Relaxed structures: InAlSe2

In InAlSe2, every Se atom was replaced by S or Te. Each began in the structure of InAlSe2, and the atoms and the lattice relaxed within its symmetry.

InAlSe2 (Cm), relaxed in r2SCAN (VASP):
{"group": "Cm", "cell": {"a": 6.345, "b": 12.487, "c": 6.396, "beta": 119.2}, "sites": [["Al", "2a", 0.189, 0.5, 0.4261], ["Al", "2a", 0.4207, 0, 0.6994], ["In", "4b", 0.0084, 0.1957, 0.0063], ["Se", "2a", 0.0905, 0, 0.7736], ["Se", "2a", 0.2677, 0.5, 0.1004], ["Se", "4b", 0.482, 0.1464, 0.4913]]}

InAlSe2 (Cm), relaxed in PBEsol (VASP):
{"group": "Cm", "cell": {"a": 6.316, "b": 11.887, "c": 6.328, "beta": 119.79}, "sites": [["Al", "2a", 0.2374, 0.5, 0.427], ["Al", "2a", 0.2796, 0, 0.6991], ["In", "4b", 0.4969, 0.2927, 0.9992], ["Se", "2a", 0.1908, 0.5, 0.7863], ["Se", "2a", 0.3258, 0, 0.1051], ["Se", "4b", 0.0093, 0.1552, 0.4893]]}

InAlS2 (Cm), relaxed in r2SCAN (VASP):
{"group": "Cm", "cell": {"a": 6.04, "b": 12.334, "c": 6.099, "beta": 119.02}, "sites": [["Al", "2a", 0.1897, 0.5, 0.4239], ["Al", "2a", 0.4195, 0, 0.7013], ["In", "4b", 0.0118, 0.1903, 0.0093], ["S", "2a", 0.087, 0, 0.7657], ["S", "2a", 0.26, 0.5, 0.0974], ["S", "4b", 0.4845, 0.1378, 0.4939]]}

InAlTe2 (Cm), relaxed in r2SCAN (VASP):
{"group": "Cm", "cell": {"a": 6.908, "b": 12.713, "c": 6.897, "beta": 119.85}, "sites": [["Al", "2a", 0.0786, 0.5, 0.3041], ["Al", "2a", 0.3108, 0, 0.5683], ["In", "4b", 0.4946, 0.2943, 0.9972], ["Te", "2a", 0.2225, 0, 0.8948], ["Te", "2a", 0.4021, 0.5, 0.2132], ["Te", "4b", 0.024, 0.3401, 0.5153]]}

InAlS2 (Cm), held on the lattice of InAlSe2, relaxed in r2SCAN (VASP):
{"group": "Cm", "cell": {"a": 6.345, "b": 12.486, "c": 6.396, "beta": 119.2}, "sites": [["Al", "2a", 0.206, 0.5, 0.4384], ["Al", "2a", 0.433, 0, 0.7092], ["In", "4b", 0.468, 0.3172, 0.9765], ["S", "2a", 0.0962, 0, 0.7463], ["S", "2a", 0.2416, 0.5, 0.1009], ["S", "4b", 0.018, 0.3649, 0.5234]]}

InAlS2 (Cm), held on the lattice of InAlSe2, relaxed in PBEsol (VASP):
{"group": "Cm", "cell": {"a": 6.316, "b": 11.886, "c": 6.329, "beta": 119.79}, "sites": [["Al", "2a", 0.235, 0.5, 0.434], ["Al", "2a", 0.2769, 0, 0.704], ["In", "4b", 0.004, 0.1898, 0.9883], ["S", "2a", 0.1588, 0.5, 0.7537], ["S", "2a", 0.3538, 0, 0.1009], ["S", "4b", 0.0066, 0.1428, 0.5127]]}
